Relaxed structures: ZrRh3Zn2

In ZrRh3Zn2, one Zr atom in 6 was replaced by V, Nb or Hf. All runs used one cell of 36 atoms, in which the atoms and the lattice relaxed.

V substituting for Zr in ZrRh3Zn2 (P-3m1), 1 in 6, relaxed in r2SCAN:
{"group": "P31m", "cell": {"a": 7.528, "c": 10.6}, "sites": [["Rh", "1a", 0, 0, 0.4102], ["Rh", "1a", 0, 0, 0.9289], ["Rh", "2b", "1/3", "2/3", 0.4206], ["Rh", "2b", "1/3", "2/3", 0.9164], ["Rh", "3c", 0, 0.3188, 0.0877], ["Rh", "3c", 0, 0.3326, 0.5782], ["Rh", "3c", 0, 0.6651, 0.7414], ["Rh", "3c", 0, 0.6793, 0.2546], ["V", "1a", 0, 0, 0.1775], ["Zn", "1a", 0, 0, 0.6602], ["Zn", "2b", "1/3", "2/3", 0.6616], ["Zn", "3c", 0, 0.3391, 0.3372], ["Zn", "3c", 0, 0.6606, 0.001], ["Zn", "3c", 0, 0.6676, 0.4983], ["Zr", "2b", "1/3", "2/3", 0.1723], ["Zr", "3c", 0, 0.329, 0.8286]]}

V substituting for Zr in ZrRh3Zn2 (P-3m1), 1 in 6, relaxed in PBEsol:
{"group": "P31m", "cell": {"a": 7.489, "c": 10.544}, "sites": [["Rh", "1a", 0, 0, 0.4106], ["Rh", "1a", 0, 0, 0.9295], ["Rh", "2b", "1/3", "2/3", 0.4207], ["Rh", "2b", "1/3", "2/3", 0.9164], ["Rh", "3c", 0, 0.3187, 0.0873], ["Rh", "3c", 0, 0.3324, 0.5782], ["Rh", "3c", 0, 0.6649, 0.7415], ["Rh", "3c", 0, 0.6792, 0.2544], ["V", "1a", 0, 0, 0.1785], ["Zn", "1a", 0, 0, 0.6615], ["Zn", "2b", "1/3", "2/3", 0.6623], ["Zn", "3c", 0, 0.3397, 0.3365], ["Zn", "3c", 0, 0.6601, 0.0008], ["Zn", "3c", 0, 0.6675, 0.4983], ["Zr", "2b", "1/3", "2/3", 0.172], ["Zr", "3c", 0, 0.3288, 0.8287]]}

Nb substituting for Zr in ZrRh3Zn2 (P-3m1), 1 in 6, relaxed in r2SCAN:
{"group": "P31m", "cell": {"a": 7.555, "c": 10.629}, "sites": [["Nb", "1a", 0, 0, 0.1749], ["Rh", "1a", 0, 0, 0.4165], ["Rh", "1a", 0, 0, 0.9223], ["Rh", "2b", "1/3", "2/3", 0.4206], ["Rh", "2b", "1/3", "2/3", 0.9167], ["Rh", "3c", 0, 0.3268, 0.0856], ["Rh", "3c", 0, 0.3325, 0.5784], ["Rh", "3c", 0, 0.6663, 0.7415], ["Rh", "3c", 0, 0.6726, 0.2568], ["Zn", "1a", 0, 0, 0.6617], ["Zn", "2b", "1/3", "2/3", 0.6616], ["Zn", "3c", 0, 0.3359, 0.3379], ["Zn", "3c", 0, 0.6642, 0.0002], ["Zn", "3c", 0, 0.6664, 0.4995], ["Zr", "2b", "1/3", "2/3", 0.1727], ["Zr", "3c", 0, 0.3321, 0.8272]]}

Nb substituting for Zr in ZrRh3Zn2 (P-3m1), 1 in 6, relaxed in PBEsol:
{"group": "P31m", "cell": {"a": 7.514, "c": 10.574}, "sites": [["Nb", "1a", 0, 0, 0.8252], ["Rh", "1a", 0, 0, 0.0775], ["Rh", "1a", 0, 0, 0.5831], ["Rh", "2b", "1/3", "2/3", 0.083], ["Rh", "2b", "1/3", "2/3", 0.5793], ["Rh", "3c", 0, 0.3276, 0.7433], ["Rh", "3c", 0, 0.3338, 0.2584], ["Rh", "3c", 0, 0.6675, 0.4217], ["Rh", "3c", 0, 0.6731, 0.9148], ["Zn", "1a", 0, 0, 0.3374], ["Zn", "2b", "1/3", "2/3", 0.3376], ["Zn", "3c", 0, 0.3336, 0.5005], ["Zn", "3c", 0, 0.336, 0.9998], ["Zn", "3c", 0, 0.664, 0.6628], ["Zr", "2b", "1/3", "2/3", 0.8274], ["Zr", "3c", 0, 0.668, 0.1726]]}

Hf substituting for Zr in ZrRh3Zn2 (P-3m1), 1 in 6, relaxed in r2SCAN:
{"group": "P31m", "cell": {"a": 7.563, "c": 10.646}, "sites": [["Hf", "1a", 0, 0, 0.8273], ["Rh", "1a", 0, 0, 0.0825], ["Rh", "1a", 0, 0, 0.5797], ["Rh", "2b", "1/3", "2/3", 0.0833], ["Rh", "2b", "1/3", "2/3", 0.579], ["Rh", "3c", 0, 0.3321, 0.7417], ["Rh", "3c", 0, 0.3334, 0.2587], ["Rh", "3c", 0, 0.6666, 0.421], ["Rh", "3c", 0, 0.6681, 0.9161], ["Zn", "1a", 0, 0, 0.3385], ["Zn", "2b", "1/3", "2/3", 0.3382], ["Zn", "3c", 0, 0.3331, 0.5002], ["Zn", "3c", 0, 0.3338, 0.9998], ["Zn", "3c", 0, 0.6664, 0.6618], ["Zr", "2b", "1/3", "2/3", 0.8269], ["Zr", "3c", 0, 0.6669, 0.1729]]}

Hf substituting for Zr in ZrRh3Zn2 (P-3m1), 1 in 6, relaxed in PBEsol:
{"group": "P31m", "cell": {"a": 7.523, "c": 10.591}, "sites": [["Hf", "1a", 0, 0, 0.8275], ["Rh", "1a", 0, 0, 0.0824], ["Rh", "1a", 0, 0, 0.5794], ["Rh", "2b", "1/3", "2/3", 0.083], ["Rh", "2b", "1/3", "2/3", 0.5788], ["Rh", "3c", 0, 0.3323, 0.7418], ["Rh", "3c", 0, 0.3334, 0.2586], ["Rh", "3c", 0, 0.6666, 0.4211], ["Rh", "3c", 0, 0.6678, 0.9165], ["Zn", "1a", 0, 0, 0.3377], ["Zn", "2b", "1/3", "2/3", 0.3374], ["Zn", "3c", 0, 0.3331, 0.5002], ["Zn", "3c", 0, 0.3338, 0.9999], ["Zn", "3c", 0, 0.6664, 0.6625], ["Zr", "2b", "1/3", "2/3", 0.8271], ["Zr", "3c", 0, 0.6669, 0.1727]]}
